Relaxed structures: ZrTiCS

Films of ZrTiCS with (11-20) faces were cut to different thicknesses. Each has the bulk's composition, and bare surfaces. The in-plane lattice was held at the bulk's, and all atoms relaxed.

The (11-20) surface of ZrTiCS (R3m), 5.0 Å film, relaxed in PBE (Quantum ESPRESSO):
12
Lattice="6.178 0.0015 0 -1.8137 5.5047 0 0 0 16.3464" pbc="T T F"
S 1.229 1.364 6.24
Zr 4.904 2.761 6.59
C 3.181 4.142 6.659
Ti 1.565 5.47 6.79
Zr 6.049 0.021 8.173
C 4.113 1.393 8.173
Ti 2.406 2.854 8.173
S 0.22 4.052 8.173
Ti 1.565 5.47 9.556
C 3.181 4.142 9.688
Zr 4.904 2.761 9.756
S 1.229 1.364 10.106

The (11-20) surface of ZrTiCS (R3m), 6.7 Å film, relaxed in PBE (Quantum ESPRESSO):
16
Lattice="6.178 0.0015 0 -1.8137 5.5047 0 0 0 18.0197" pbc="T T F"
S 1.207 1.373 6.26
Zr 4.919 2.724 6.604
C 3.168 4.119 6.677
Ti 3.365 0.014 6.789
S 0.257 4.097 8.114
Zr 4.162 5.476 8.139
C 4.112 1.378 8.166
Ti 2.446 2.845 8.164
Ti 3.353 0.093 9.855
S 1.164 1.345 9.906
Zr 5.068 2.724 9.88
C 3.205 4.13 9.854
Ti 2.458 2.766 11.231
C 4.074 1.367 11.342
Zr 4.012 5.476 11.415
S 0.3 4.125 11.76

The (11-20) surface of ZrTiCS (R3m), 8.4 Å film, relaxed in PBE (Quantum ESPRESSO):
20
Lattice="6.178 0.0015 0 -1.8137 5.5047 0 0 0 19.6929" pbc="T T F"
S 1.202 1.375 6.247
Zr 4.925 2.702 6.608
C 3.167 4.111 6.674
Ti 3.356 0.023 6.791
Ti 2.434 2.845 8.106
S 0.249 4.1 8.13
Zr 4.168 5.481 8.084
C 4.099 1.365 8.187
Ti 3.437 0.066 9.846
S 1.192 1.404 9.846
Zr 4.961 2.697 9.846
C 3.203 4.143 9.846
C 4.099 1.365 11.506
Ti 2.434 2.845 11.586
S 0.249 4.1 11.562
Zr 4.168 5.481 11.609
Ti 3.356 0.023 12.902
C 3.167 4.111 13.019
Zr 4.925 2.702 13.084
S 1.202 1.375 13.446

The (11-20) surface of ZrTiCS (R3m), 10.0 Å film, relaxed in PBE (Quantum ESPRESSO):
24
Lattice="6.178 0.0015 0 -1.8137 5.5047 0 0 0 21.3661" pbc="T T F"
S 1.201 1.367 6.245
Zr 4.91 2.7 6.602
C 3.158 4.116 6.677
Ti 3.361 0.009 6.788
Ti 2.44 2.843 8.14
S 0.242 4.093 8.119
Zr 4.166 5.481 8.101
C 4.098 1.363 8.188
Ti 3.412 0.103 9.804
Zr 4.981 2.676 9.822
S 1.195 1.412 9.863
C 3.198 4.122 9.865
C 4.105 1.37 11.501
S 0.288 4.164 11.503
Zr 4.074 5.429 11.544
Ti 2.505 2.855 11.562
Ti 3.347 0.091 13.227
S 1.149 1.341 13.247
C 3.191 4.115 13.178
Zr 5.073 2.729 13.265
Ti 2.454 2.762 14.578
C 4.064 1.363 14.689
Zr 4.003 5.453 14.764
S 0.294 4.12 15.121
